Crystal record: Pb5S2SeTe2 (Imm2)

The starting structure is that of PbS (Fm-3m), with 1/5 of the S replaced by Se and 2/5 of the S replaced by Te in one ordered arrangement.

Method
The geometry is from HSE06 (our DFT code, 420 eV cutoff) under symmetry constraints. Values from r2SCAN (our DFT code) follow a separate relaxation.

Computing times, on virtual CPUs of a shared AMD EPYC server
Method | k-points | One run
HSE06 (our DFT code) | 6×6×6 | 81 s on 12 CPUs
HSE06 (VASP) | 4×4×4 | not given
r2SCAN (our DFT code) | 6×6×6 | 2.3 min on 1 CPU
revTPSS (VASP) | 6×6×6 | not given
mTASK (VASP) | 6×6×6 | not given
HSEsol (VASP) | 3×3×3 | not given
One run is the wall time to compute the 10-atom cell from scratch, at fixed geometry with those k-points, plus any analysis of its bands, orbitals and charges, which differs between methods. Semilocal runs correct the energies, forces and stresses of HSE06 (VASP) for a coarse k-mesh, and a single run's time leaves them out.

Spin-orbit coupling is left out of the properties listed below, though the crystal holds Pb and Te. The formation energy's elemental references include the S8 molecule.

Structure
The crystal is orthorhombic (Imm2). Its primitive cell in JSON:
{"lattice_angstrom": [[-4.3804, 0.0, 0.0], [0.0, 6.2812, 0.0], [2.1902, -3.1406, -11.0221]], "species": ["S", "S", "Se", "Te", "Te", "Pb", "Pb", "Pb", "Pb", "Pb"], "fractional": [[0.9994, 0.4994, 0.9989], [0.404, 0.904, 0.8079], [0.5944, 0.0944, 0.1889], [0.2006, 0.7006, 0.4012], [0.801, 0.301, 0.602], [0.9962, 0.9962, 0.9923], [0.5925, 0.5925, 0.1849], [0.1926, 0.1926, 0.3851], [0.8108, 0.8108, 0.6215], [0.4086, 0.4086, 0.8172]]}

Stability
The polar vibrations of monochalcogenides of Ge, Sn or Pb are sensitive to the pseudopotential, the basis and, with a narrow gap or none, the k-mesh. Under one functional, two programs can differ on them by tens of cm⁻¹, and even on whether the cell is stable, so a difference between methods needn't come from the functional. At 0 K, PBEsol in our DFT code finds it unstable, with imaginary vibration at the zone centre (down to 56i cm⁻¹).

Properties
Property | HSE06 | r2SCAN
Band gap (eV) | 0.78 | 0.66
Formation energy (eV/atom) | −0.507 | −0.587
Volume per atom (Å³) | 30.33 | 30.48
Harmonic-mean hole mass (m_e) | n/a | 0.14

In HSE06 the gap is direct; the valence edge is mainly Te p and Pb s; the conduction edge is mainly Pb p. mTASK in the program VASP disagrees on the band gap, giving 1.41 eV. PBEsol in our DFT code disagrees on the band gap, giving 0.20 eV.